Computed properties of K2CdTiO4 (I-4)

The starting structure is a calculated one, made by putting other elements into a structure from the Materials Project or the Crystallography Open Database and relaxing it with the learned potential PET-OMat.

Our DFT code relaxed the cell in r2SCAN, with our DFT code's soft PAW datasets, plane waves to 500 eV, Gaussian smearing of 0.02 eV. That geometry also served for G0W0@HSE06 (VASP). A copy was also relaxed with PBEsol (our DFT code).

Computing times, on virtual CPUs of a shared AMD EPYC server
Method | k-points | One run
r2SCAN (our DFT code) | 6×6×6 | 57 s on 1 CPU
PBEsol (our DFT code) | 6×6×6 | 27 s on 1 CPU
r2SCAN+D3(BJ)-ATM (our DFT code) | 6×6×6 | 26 s on 1 CPU
HSE06 (our DFT code) | 3×3×3 | 26 s on 1 CPU
DD-r2SCANH (our DFT code) | 3×3×3 | 43 s on 1 CPU
G0W0@HSE06 (VASP) | 2×2×2 | not given
QSGW (VASP) | 2×2×2 | not given
G0W0+BSE (VASP) | 5×5×5 | not given
One run is the wall time to compute the 8-atom cell from scratch, at fixed geometry with those k-points, plus any analysis of its bands, orbitals and charges, which differs between methods. One run of DD-r2SCANH (our DFT code) leaves out the run for its permittivity. The time of a method with +BSE in its name includes its semilocal bands and screening, but not the run whose gap it borrows.

The G0W0@HSE06 gap is rough, as its basis and k-mesh aren't fully converged.

Property | r2SCAN | G0W0@HSE06 | PBEsol
Band gap (eV) | 3.53 | 5.18 | 2.99
Formation energy (eV/atom) | −2.263 | n/a | −2.094
Volume per atom (Å³) | 17.32 | n/a | 17.33
Mean static permittivity | 11.2 | n/a | 10.4
Bulk modulus (GPa) | n/a | n/a | 44

In r2SCAN the gap is indirect; the valence edge is mainly O p. QSGW tends to overestimate gaps. The self-consistent QSGW in the program VASP gives a band gap of 6.18 eV. The machine-learned potential MACE-MPA-0 disagrees on the volume per atom, giving 18.61 Å³. Excitons were added by the Bethe-Salpeter equation (G0W0+BSE, in VASP), on r2SCAN bands moved rigidly to the gap of G0W0@HSE06. In tests, such excitons' binding energies lay 10 to 90% above those of published calculations. The ions are held still. In a polar crystal their screening weakens the real binding, at times severalfold if it is well under 1 eV. The equation's k-mesh and limited bands can put its refractive index 5% off, or 10% near the absorption edge. Too narrow a borrowed gap puts the excitons too low by as much, and an index too high. In G0W0+BSE, the lowest direct exciton's binding energy is 0.92 eV, the lowest bright exciton's energy is 4.66 eV and the mean refractive index at 589 nm is 1.86. The binding energy counts from the smallest direct gap, and that exciton is bright.

At 0 K, r2SCAN finds no imaginary vibration at the zone centre, though the machine-learned potential MACE-MPA-0 finds a vibration that is very soft or unstable.

The crystal is tetragonal (I-4). Its primitive cell in POSCAR format:
K2CdTiO4
1.0
-2.9533 2.9533 3.9717
2.9533 -2.9533 3.9717
2.9533 2.9533 -3.9717
O K Ti Cd
4 2 1 1
Direct
0.4756 0.9145 0.136
0.0855 0.2215 0.5611
0.7785 0.3396 0.864
0.6604 0.5244 0.4389
0 0 0
0.25 0.75 0.5
0.75 0.25 0.5
0.5 0.5 0